Relaxed structures: Sr2Mg4SnGe3

In Sr2Mg4SnGe3, one Sr atom in 6 was replaced by Na, Ca or Ba. All runs used one cell of 30 atoms, in which the atoms and the lattice relaxed.

Sr2Mg4SnGe3 (C222), relaxed in r2SCAN:
{"group": "C222", "cell": {"a": 6.501, "b": 6.532, "c": 11.494}, "sites": [["Ge", "2d", 0, 0, 0.5], ["Ge", "4k", 0.25, 0.25, 0.8675], ["Mg", "2a", 0, 0, 0], ["Mg", "2b", 0, 0.5, 0], ["Mg", "4k", 0.25, 0.25, 0.6422], ["Sn", "2c", 0, 0.5, 0.5], ["Sr", "4k", 0.25, 0.25, 0.2473]]}

Sr2Mg4SnGe3 (C222), relaxed in PBEsol:
{"group": "C222", "cell": {"a": 6.451, "b": 6.478, "c": 11.487}, "sites": [["Ge", "2d", 0, 0, 0.5], ["Ge", "4k", 0.25, 0.25, 0.8668], ["Mg", "2a", 0, 0, 0], ["Mg", "2b", 0, 0.5, 0], ["Mg", "4k", 0.25, 0.25, 0.6424], ["Sn", "2c", 0, 0.5, 0.5], ["Sr", "4k", 0.25, 0.25, 0.2476]]}

Sr2Mg4SnGe3 (C222), relaxed in HSE06:
{"group": "C222", "cell": {"a": 6.498, "b": 6.521, "c": 11.567}, "sites": [["Ge", "2d", 0, 0, 0.5], ["Ge", "4k", 0.25, 0.25, 0.8672], ["Mg", "2a", 0, 0, 0], ["Mg", "2b", 0, 0.5, 0], ["Mg", "4k", 0.25, 0.25, 0.6431], ["Sn", "2c", 0, 0.5, 0.5], ["Sr", "4k", 0.25, 0.25, 0.2464]]}

Sr2Mg4SnGe3 (C222), relaxed in HISS:
{"group": "C222", "cell": {"a": 6.486, "b": 6.503, "c": 11.539}, "sites": [["Ge", "2d", 0, 0, 0.5], ["Ge", "4k", 0.25, 0.25, 0.8671], ["Mg", "2a", 0, 0, 0], ["Mg", "2b", 0, 0.5, 0], ["Mg", "4k", 0.25, 0.25, 0.6433], ["Sn", "2c", 0, 0.5, 0.5], ["Sr", "4k", 0.25, 0.25, 0.2463]]}

Na substituting for Sr in Sr2Mg4SnGe3 (C222), 1 in 6, relaxed in r2SCAN:
30
Lattice="4.5898 4.5892 0 -9.1668 4.5763 0 0 0 11.5801" pbc="T T T"
Mg 0.009 0.022 0.04
Mg -2.265 2.3 0.034
Mg 2.269 2.284 0.034
Mg -0.005 4.563 0.04
Mg -2.286 6.875 0.003
Ge -6.852 4.555 1.547
Ge -2.311 4.606 1.547
Ge 2.297 4.587 1.477
Na 0.002 2.292 2.734
Sr -4.601 2.35 2.86
Sr -4.561 6.811 2.86
Mg 2.297 4.587 4.036
Mg -2.132 4.488 4.149
Mg -7.03 4.673 4.149
Ge -4.581 4.581 5.738
Sn -2.286 6.875 5.748
Sn -2.358 2.215 5.808
Sn 2.363 2.37 5.808
Ge 4.501 4.503 5.83
Ge 0.093 4.671 5.83
Mg 0.002 2.292 7.374
Mg -4.626 2.356 7.474
Mg -4.536 6.806 7.474
Sr -6.92 4.603 8.751
Sr -2.243 4.558 8.751
Sr 2.297 4.587 8.761
Ge 0.002 2.292 9.997
Ge -4.586 6.878 10.057
Ge 0.013 6.872 10.057
Mg -4.581 4.581 11.574

Na substituting for Sr in Sr2Mg4SnGe3 (C222), 1 in 6, relaxed in PBEsol:
30
Lattice="4.553 4.5513 0 -9.0913 4.5367 0 0 0 11.5935" pbc="T T T"
Mg 0.011 0.019 0.036
Mg -2.249 2.282 0.03
Mg 2.254 2.264 0.03
Mg -0.006 4.528 0.036
Mg -2.267 6.817 -0.001
Ge 2.279 4.549 1.492
Ge -6.791 4.512 1.554
Ge -2.295 4.571 1.554
Na 0.002 2.273 2.73
Sr -4.561 2.329 2.863
Sr -4.525 6.754 2.863
Mg -2.11 4.449 4.143
Mg 2.279 4.549 4.05
Mg -6.976 4.634 4.143
Ge -4.543 4.542 5.727
Sn -2.267 6.817 5.747
Sn -2.333 2.206 5.823
Sn 2.337 2.341 5.823
Ge 4.475 4.474 5.847
Ge 0.083 4.624 5.847
Mg 0.002 2.273 7.403
Mg -4.591 2.343 7.485
Mg -4.495 6.74 7.485
Sr -2.221 4.521 8.765
Sr 2.279 4.549 8.765
Sr -6.865 4.562 8.765
Ge 0.002 2.273 10.008
Ge -4.55 6.822 10.059
Ge 0.016 6.812 10.059
Mg -4.543 4.542 11.584

Na substituting for Sr in Sr2Mg4SnGe3 (C222), 1 in 6, relaxed in HSE06:
30
Lattice="4.5938 4.5894 0 -9.1459 4.5477 0 0 0 11.6751" pbc="T T T"
Mg 0.009 0.022 0.039
Mg -2.257 2.291 0.033
Mg 2.271 2.284 0.033
Mg -4.566 4.562 -0.001
Mg 0.005 4.554 0.039
Mg -2.269 6.856 0.007
Ge 2.304 4.582 1.492
Ge -6.836 4.533 1.564
Ge -2.296 4.59 1.564
Na 0.007 2.288 2.702
Sr -4.592 2.339 2.868
Sr -4.54 6.784 2.868
Mg 2.304 4.582 4.055
Mg -2.104 4.463 4.168
Mg -7.028 4.66 4.168
Ge -4.566 4.562 5.774
Sn -2.269 6.856 5.788
Sn -2.357 2.204 5.863
Sn 2.371 2.372 5.863
Ge 4.499 4.495 5.883
Ge 0.109 4.67 5.883
Mg 0.007 2.288 7.449
Mg -4.623 2.349 7.552
Mg -4.509 6.774 7.552
Sr -2.229 4.543 8.846
Sr -6.903 4.58 8.846
Sr 2.304 4.582 8.849
Ge 0.007 2.288 10.076
Ge -4.565 6.853 10.139
Ge 0.027 6.859 10.139

Na substituting for Sr in Sr2Mg4SnGe3 (C222), 1 in 6, relaxed in HISS:
30
Lattice="4.5927 4.5807 0 -9.1238 4.5191 0 0 0 11.6562" pbc="T T T"
Mg 0.008 0.022 0.038
Mg -2.25 2.28 0.03
Mg 2.27 2.28 0.03
Mg -4.552 4.54 0.005
Mg 0.012 4.538 0.038
Mg -2.255 6.83 0.013
Ge 2.307 4.57 1.482
Ge -6.821 4.511 1.564
Ge -2.282 4.569 1.564
Na 0.01 2.28 2.663
Sr -4.585 2.332 2.858
Sr -4.518 6.747 2.858
Mg 2.307 4.57 4.031
Mg -2.078 4.434 4.16
Mg -7.026 4.645 4.16
Ge -4.552 4.54 5.761
Sn -2.255 6.83 5.778
Sn -2.371 2.182 5.858
Ge 0.136 4.681 5.874
Sn -6.732 6.897 5.858
Ge -4.647 8.979 5.874
Mg 0.01 2.28 7.424
Mg -4.622 2.347 7.556
Mg -4.481 6.732 7.556
Sr -2.212 4.52 8.846
Sr -6.891 4.559 8.846
Sr 2.307 4.57 8.839
Ge -4.558 2.259 10.127
Ge 0.01 2.28 10.052
Ge -4.545 6.821 10.127

Ca substituting for Sr in Sr2Mg4SnGe3 (C222), 1 in 6, relaxed in r2SCAN:
30
Lattice="4.5795 4.5836 0 -9.1896 4.6143 0 0 0 11.4888" pbc="T T T"
Mg -0.001 0.006 0.011
Mg -2.292 2.302 0.01
Mg 2.282 2.291 0.01
Mg -4.6 4.604 0
Mg -0.01 4.588 0.011
Mg -2.31 6.896 0.004
Ge -6.907 4.62 1.533
Ge -2.293 4.588 1.533
Ge 2.285 4.589 1.522
Ca -0.005 2.297 2.836
Sr -4.593 2.321 2.851
Sr -4.607 6.887 2.851
Mg -6.935 4.627 4.112
Mg -2.265 4.582 4.112
Mg 2.285 4.589 4.083
Sn -2.293 2.286 5.735
Sn 2.283 2.308 5.735
Ge -4.6 4.604 5.723
Ge 0.013 4.596 5.744
Ge 4.556 4.581 5.744
Sn -2.31 6.896 5.734
Mg -4.594 2.322 7.375
Mg -0.005 2.297 7.376
Mg -4.606 6.886 7.375
Sr -6.904 4.608 8.651
Sr -2.296 4.6 8.651
Sr 2.285 4.589 8.656
Ge -4.593 2.307 9.966
Ge -0.005 2.297 9.959
Ge -4.607 6.901 9.966

Ca substituting for Sr in Sr2Mg4SnGe3 (C222), 1 in 6, relaxed in PBEsol:
30
Lattice="4.5447 4.5492 0 -9.1159 4.5758 0 0 0 11.4893" pbc="T T T"
Mg -0.001 0.005 0.009
Mg -2.274 2.284 0.008
Mg 2.265 2.274 0.008
Mg -4.562 4.567 0.001
Mg -0.008 4.553 0.009
Mg -2.29 6.842 0.006
Ge -6.851 4.582 1.539
Ge -2.274 4.551 1.539
Ge 2.268 4.554 1.529
Ca -0.004 2.279 2.832
Sr -4.556 2.302 2.853
Sr -4.569 6.831 2.853
Mg -2.244 4.545 4.108
Mg -6.881 4.589 4.108
Mg 2.268 4.554 4.081
Sn -2.277 2.268 5.737
Sn 2.268 2.29 5.737
Ge 4.523 4.543 5.748
Ge -4.562 4.567 5.719
Ge 0.013 4.565 5.748
Sn -2.29 6.842 5.734
Mg -4.559 2.307 7.381
Mg -0.004 2.279 7.378
Mg -4.566 6.827 7.381
Sr -6.85 4.57 8.651
Sr -2.275 4.564 8.651
Sr 2.268 4.554 8.652
Ge -4.557 2.288 9.96
Ge -0.004 2.279 9.952
Ge -4.568 6.846 9.96

Ca substituting for Sr in Sr2Mg4SnGe3 (C222), 1 in 6, relaxed in HSE06:
30
Lattice="4.5786 4.5818 0 -9.1794 4.604 0 0 0 11.5669" pbc="T T T"
Mg -0.001 0.004 0.008
Mg -2.291 2.299 0.007
Mg 2.283 2.29 0.007
Mg -4.593 4.597 0.002
Mg -0.007 4.585 0.008
Mg -2.304 6.887 0.006
Ge -6.901 4.613 1.547
Ge -2.286 4.58 1.547
Ge 2.286 4.585 1.535
Ca -0.004 2.295 2.826
Sr -4.588 2.316 2.86
Sr -4.598 6.877 2.86
Mg -6.929 4.62 4.131
Mg -2.258 4.573 4.131
Mg 2.286 4.585 4.101
Sn -2.295 2.28 5.776
Sn 2.288 2.309 5.776
Ge -4.593 4.597 5.761
Ge 0.017 4.599 5.785
Ge 4.554 4.572 5.785
Sn -2.304 6.887 5.774
Mg -4.592 2.321 7.439
Mg -0.004 2.295 7.433
Mg -4.595 6.872 7.439
Sr -6.897 4.599 8.722
Sr -2.29 4.594 8.722
Sr 2.286 4.585 8.723
Ge -4.589 2.303 10.032
Ge -0.004 2.295 10.023
Ge -4.598 6.89 10.032

Ca substituting for Sr in Sr2Mg4SnGe3 (C222), 1 in 6, relaxed in HISS:
30
Lattice="4.5714 4.5745 0 -9.157 4.5887 0 0 0 11.5401" pbc="T T T"
Mg 0 0.003 0.006
Mg -2.285 2.293 0.005
Mg 2.28 2.286 0.005
Mg -4.581 4.584 0.004
Mg -0.004 4.576 0.006
Mg -2.295 6.871 0.008
Ge -6.884 4.6 1.546
Ge -2.278 4.568 1.546
Ge 2.283 4.577 1.529
Ca -0.002 2.29 2.807
Sr -4.579 2.31 2.853
Sr -4.583 6.858 2.853
Mg -6.914 4.608 4.122
Mg -2.248 4.56 4.122
Mg 2.283 4.577 4.084
Ge -4.581 4.584 5.749
Sn -2.296 2.268 5.765
Sn 2.291 2.311 5.765
Ge 0.027 4.596 5.773
Ge 4.54 4.557 5.773
Sn -2.295 6.871 5.761
Mg -4.584 2.316 7.429
Mg -0.002 2.29 7.413
Mg -4.578 6.852 7.429
Sr -6.881 4.587 8.704
Sr -2.281 4.581 8.704
Sr 2.283 4.577 8.702
Ge -4.579 2.297 10.01
Ge -0.002 2.29 9.996
Ge -4.582 6.871 10.01

Ba substituting for Sr in Sr2Mg4SnGe3 (C222), 1 in 6, relaxed in r2SCAN:
30
Lattice="4.6204 4.6167 0 -9.2685 4.6445 0 0 0 11.4985" pbc="T T T"
Ge -6.937 4.624 1.517
Ge -2.34 4.646 1.517
Ge 2.306 4.621 1.513
Ba -0.005 2.313 2.841
Sr -0.021 6.936 2.84
Sr -4.636 6.952 2.84
Mg -6.93 4.632 4.122
Mg -2.347 4.638 4.122
Mg 2.306 4.621 4.135
Sn -2.337 2.324 5.763
Ge -4.639 4.635 5.767
Ge -0.02 4.638 5.758
Sn -6.941 6.946 5.763
Sn -2.329 6.944 5.756
Ge -4.637 9.249 5.758
Mg -0.005 2.313 7.375
Mg -0.021 6.933 7.39
Mg -4.637 6.954 7.39
Sr -6.95 4.644 8.647
Sr -2.328 4.627 8.647
Sr 2.306 4.621 8.644
Ge -4.636 2.323 9.977
Ge -0.005 2.313 9.977
Ge -4.642 6.947 9.977
Mg -2.326 2.32 11.487
Mg -4.639 4.635 11.496
Mg -0.012 4.632 11.486
Mg -2.329 6.944 11.493
Mg -6.951 6.951 11.487
Mg -4.645 9.255 11.486

Ba substituting for Sr in Sr2Mg4SnGe3 (C222), 1 in 6, relaxed in PBEsol:
30
Lattice="4.5819 4.5787 0 -9.1884 4.6034 0 0 0 11.4876" pbc="T T T"
Ge -6.878 4.585 1.523
Ge -2.318 4.606 1.523
Ge 2.287 4.583 1.52
Ba -0.004 2.293 2.84
Sr -4.595 6.893 2.837
Sr -0.019 6.876 2.837
Mg -6.869 4.592 4.113
Mg -2.327 4.598 4.113
Mg 2.287 4.583 4.125
Ge -9.177 4.602 5.749
Ge -0.02 4.588 5.749
Sn -2.308 2.304 5.756
Ge -4.598 4.595 5.764
Sn -6.889 6.886 5.756
Sn -2.307 6.885 5.751
Mg -0.004 2.293 7.38
Mg -4.599 6.9 7.383
Mg -0.016 6.869 7.383
Sr -6.886 4.602 8.636
Sr -2.31 4.589 8.636
Sr 2.287 4.583 8.639
Ge -4.595 2.302 9.96
Ge -0.004 2.293 9.966
Ge -4.601 6.888 9.96
Mg -2.305 2.3 11.479
Mg -4.598 4.595 11.484
Mg -0.011 4.592 11.478
Mg -6.892 6.89 11.479
Mg -2.307 6.885 11.48
Mg -4.603 9.177 11.478

Ba substituting for Sr in Sr2Mg4SnGe3 (C222), 1 in 6, relaxed in HSE06:
30
Lattice="4.6135 4.6113 0 -9.2527 4.6371 0 0 0 11.5721" pbc="T T T"
Ge -6.926 4.618 1.529
Ge -2.336 4.639 1.529
Ge 2.302 4.616 1.527
Sr -4.629 6.943 2.841
Sr -0.019 6.925 2.841
Ba -0.004 2.31 2.851
Mg -6.916 4.624 4.134
Mg -2.346 4.633 4.134
Mg 2.302 4.616 4.148
Sn -2.325 2.322 5.798
Ge -9.24 4.634 5.793
Ge -4.631 4.629 5.806
Ge -0.022 4.623 5.793
Sn -6.936 6.935 5.798
Sn -2.324 6.934 5.793
Mg -0.004 2.31 7.442
Mg -4.632 6.948 7.446
Mg -0.016 6.92 7.446
Sr -6.935 4.635 8.715
Sr -2.326 4.622 8.715
Sr 2.302 4.616 8.716
Ge -4.627 2.319 10.037
Ge -0.004 2.31 10.042
Ge -4.634 6.938 10.037
Mg -2.321 2.316 11.563
Mg -4.631 4.629 11.568
Mg -0.011 4.625 11.562
Mg -6.94 6.941 11.563
Mg -2.324 6.934 11.566
Mg -4.636 9.244 11.562

Ba substituting for Sr in Sr2Mg4SnGe3 (C222), 1 in 6, relaxed in HISS:
30
Lattice="4.6051 4.6029 0 -9.23 4.6228 0 0 0 11.5451" pbc="T T T"
Ge -6.907 4.604 1.526
Ge -2.329 4.629 1.526
Ge 2.299 4.606 1.523
Ba -0.003 2.305 2.844
Sr -4.615 6.925 2.833
Sr -0.017 6.91 2.833
Mg -6.899 4.611 4.121
Mg -2.338 4.621 4.121
Mg 2.299 4.606 4.134
Sn -2.32 2.315 5.784
Ge -9.217 4.619 5.78
Ge -4.618 4.616 5.791
Ge -0.019 4.614 5.78
Sn -6.917 6.917 5.784
Sn -2.316 6.918 5.78
Mg -0.003 2.305 7.427
Mg -4.618 6.93 7.433
Mg -0.013 6.905 7.433
Sr -6.918 4.622 8.696
Sr -2.319 4.61 8.696
Sr 2.299 4.606 8.697
Ge -0.003 2.305 10.018
Ge -4.621 6.921 10.013
Ge -0.011 6.914 10.013
Mg -2.314 2.31 11.537
Mg -4.618 4.616 11.541
Mg -0.01 4.614 11.536
Mg -6.922 6.922 11.537
Mg -2.316 6.918 11.539
Mg -4.622 9.222 11.536
